Relaxed structures: NbCdI4

Shear strain was applied to NbCdI4 between [001] and [010]. The strain is the decrease of the right angle between them, in hundredths of a radian. Indices refer to the conventional cell of the ordered crystal (C2/m). Only the atoms relaxed in the strained cells.

NbCdI4 (C2/m), relaxed in rev-vdW-DF2 (VASP):
{"group": "C2/m", "cell": {"a": 14.765, "b": 3.862, "c": 7.916, "beta": 116.61}, "sites": [["Cd", "2a", 0, 0, 0], ["I", "4i", 0.1259, 0.5, 0.3249], ["I", "4i", 0.1262, 0, 0.772], ["Nb", "2d", 0, 0.5, 0.5]]}

NbCdI4 (C2/m), relaxed in LDA (SIESTA):
{"group": "C2/m", "cell": {"a": 14.408, "b": 3.787, "c": 7.705, "beta": 116.82}, "sites": [["Cd", "2a", 0, 0, 0], ["I", "4i", 0.1281, 0, 0.7782], ["I", "4i", 0.1282, 0.5, 0.3231], ["Nb", "2d", 0, 0.5, 0.5]]}

NbCdI4 (C2/m), +0.75% shear strain between [001] and [010], relaxed in r2SCAN+D3(BJ) (VASP):
{"group": "P-1", "cell": {"a": 3.89, "b": 7.713, "c": 7.77, "alpha": 115.56, "beta": 90.43, "gamma": 104.42}, "sites": [["Cd", "1a", 0, 0, 0], ["I", "2i", 0.1265, 0.2489, 0.7749], ["I", "2i", 0.3769, 0.7524, 0.6823], ["Nb", "1f", 0.5, 0, 0.5]]}

NbCdI4 (C2/m), +0.75% shear strain between [001] and [010], relaxed in rev-vdW-DF2 (VASP):
{"group": "P-1", "cell": {"a": 3.862, "b": 7.624, "c": 7.917, "alpha": 115.58, "beta": 90.43, "gamma": 104.48}, "sites": [["Cd", "1a", 0, 0, 0], ["I", "2i", 0.1284, 0.2523, 0.772], ["I", "2i", 0.375, 0.7482, 0.6751], ["Nb", "1f", 0.5, 0, 0.5]]}

NbCdI4 (C2/m), +0.75% shear strain between [001] and [010], relaxed in LDA (SIESTA):
{"group": "P-1", "cell": {"a": 3.787, "b": 7.443, "c": 7.704, "alpha": 115.78, "beta": 90.43, "gamma": 104.55}, "sites": [["Cd", "1a", 0, 0, 0], ["I", "2i", 0.1304, 0.2564, 0.7781], ["I", "2i", 0.3719, 0.7437, 0.677], ["Nb", "1f", 0.5, 0, 0.5]]}

NbCdI4 (C2/m), +1.5% shear strain between [001] and [010], relaxed in r2SCAN+D3(BJ) (VASP):
{"group": "P-1", "cell": {"a": 3.89, "b": 7.707, "c": 7.77, "alpha": 115.47, "beta": 90.86, "gamma": 104.24}, "sites": [["Cd", "1a", 0, 0, 0], ["I", "2i", 0.1287, 0.2489, 0.7749], ["I", "2i", 0.3775, 0.7524, 0.6822], ["Nb", "1f", 0.5, 0, 0.5]]}

NbCdI4 (C2/m), +1.5% shear strain between [001] and [010], relaxed in rev-vdW-DF2 (VASP):
{"group": "P-1", "cell": {"a": 3.862, "b": 7.618, "c": 7.917, "alpha": 115.49, "beta": 90.86, "gamma": 104.3}, "sites": [["Cd", "1a", 0, 0, 0], ["I", "2i", 0.1305, 0.2523, 0.772], ["I", "2i", 0.3758, 0.7482, 0.675], ["Nb", "1f", 0.5, 0, 0.5]]}

NbCdI4 (C2/m), +1.5% shear strain between [001] and [010], relaxed in LDA (SIESTA):
{"group": "P-1", "cell": {"a": 3.787, "b": 7.436, "c": 7.704, "alpha": 115.68, "beta": 90.86, "gamma": 104.37}, "sites": [["Cd", "1a", 0, 0, 0], ["I", "2i", 0.1327, 0.2564, 0.7781], ["I", "2i", 0.3724, 0.7437, 0.677], ["Nb", "1f", 0.5, 0, 0.5]]}

NbCdI4 (C2/m), +2.25% shear strain between [001] and [010], relaxed in r2SCAN+D3(BJ) (VASP):
{"group": "P-1", "cell": {"a": 3.89, "b": 7.701, "c": 7.771, "alpha": 115.37, "beta": 91.29, "gamma": 104.06}, "sites": [["Cd", "1a", 0, 0, 0], ["I", "2i", 0.1308, 0.2488, 0.775], ["I", "2i", 0.3781, 0.7523, 0.6822], ["Nb", "1f", 0.5, 0, 0.5]]}

NbCdI4 (C2/m), +2.25% shear strain between [001] and [010], relaxed in rev-vdW-DF2 (VASP):
{"group": "P-1", "cell": {"a": 3.862, "b": 7.612, "c": 7.917, "alpha": 115.39, "beta": 91.29, "gamma": 104.12}, "sites": [["Cd", "1a", 0, 0, 0], ["I", "2i", 0.1327, 0.2523, 0.7721], ["I", "2i", 0.3767, 0.7481, 0.675], ["Nb", "1f", 0.5, 0, 0.5]]}

NbCdI4 (C2/m), +2.25% shear strain between [001] and [010], relaxed in LDA (SIESTA):
{"group": "P-1", "cell": {"a": 3.787, "b": 7.43, "c": 7.704, "alpha": 115.58, "beta": 91.29, "gamma": 104.18}, "sites": [["Cd", "1a", 0, 0, 0], ["I", "2i", 0.135, 0.2564, 0.7782], ["I", "2i", 0.3728, 0.7437, 0.677], ["Nb", "1f", 0.5, 0, 0.5]]}
